Relaxed structures: NiCuAl2

Films of NiCuAl2 with (110) faces were cut to different thicknesses. Each has the bulk's composition, and bare surfaces. The in-plane lattice was held at the bulk's, and all atoms relaxed.

The (110) surface of NiCuAl2 (P4/mmm), 4.1 Å film, relaxed in PBE (Quantum ESPRESSO):
8
Lattice="4.1372 0 0 0 5.9141 0 0 0 15.0701" pbc="T T F"
Cu 0 2.957 6.445
Al 2.069 1.422 6.465
Al 2.069 4.492 6.465
Ni 0 0 6.598
Ni 2.069 0 8.472
Al 0 1.422 8.605
Cu 2.069 2.957 8.626
Al 0 4.492 8.605

The (110) surface of NiCuAl2 (P4/mmm), 6.2 Å film, relaxed in PBE (Quantum ESPRESSO):
12
Lattice="4.1372 0 0 0 5.9141 0 0 0 17.1402" pbc="T T F"
Al 2.069 1.4 6.429
Al 2.069 4.514 6.429
Cu 0 2.957 6.469
Ni 0 0 6.627
Ni 2.069 0 8.57
Al 0 1.436 8.57
Cu 2.069 2.957 8.57
Al 0 4.478 8.57
Ni 0 0 10.513
Al 2.069 1.4 10.711
Cu 0 2.957 10.671
Al 2.069 4.514 10.711

The (110) surface of NiCuAl2 (P4/mmm), 8.3 Å film, relaxed in PBE (Quantum ESPRESSO):
16
Lattice="4.1372 0 0 0 5.9141 0 0 0 19.2103" pbc="T T F"
Al 2.069 1.414 6.413
Al 2.069 4.5 6.413
Cu 0 2.957 6.465
Ni 0 0 6.599
Al 0 1.421 8.547
Al 0 4.493 8.547
Ni 2.069 0 8.59
Cu 2.069 2.957 8.584
Ni 0 0 10.62
Cu 0 2.957 10.627
Al 2.069 1.421 10.663
Al 2.069 4.493 10.663
Ni 2.069 0 12.611
Cu 2.069 2.957 12.746
Al 0 1.414 12.798
Al 0 4.5 12.798

The (110) surface of NiCuAl2 (P4/mmm), 10.4 Å film, relaxed in PBE (Quantum ESPRESSO):
20
Lattice="4.1372 0 0 0 5.9141 0 0 0 21.2804" pbc="T T F"
Al 2.069 1.41 6.407
Al 2.069 4.504 6.407
Cu 0 2.957 6.461
Ni 0 0 6.589
Al 0 1.42 8.539
Al 0 4.494 8.539
Ni 2.069 0 8.579
Cu 2.069 2.957 8.589
Ni 0 0 10.64
Al 2.069 1.404 10.64
Cu 0 2.957 10.64
Al 2.069 4.51 10.64
Ni 2.069 0 12.702
Al 0 1.42 12.742
Cu 2.069 2.957 12.691
Al 0 4.494 12.742
Ni 0 0 14.691
Cu 0 2.957 14.819
Al 2.069 1.41 14.873
Al 2.069 4.504 14.873
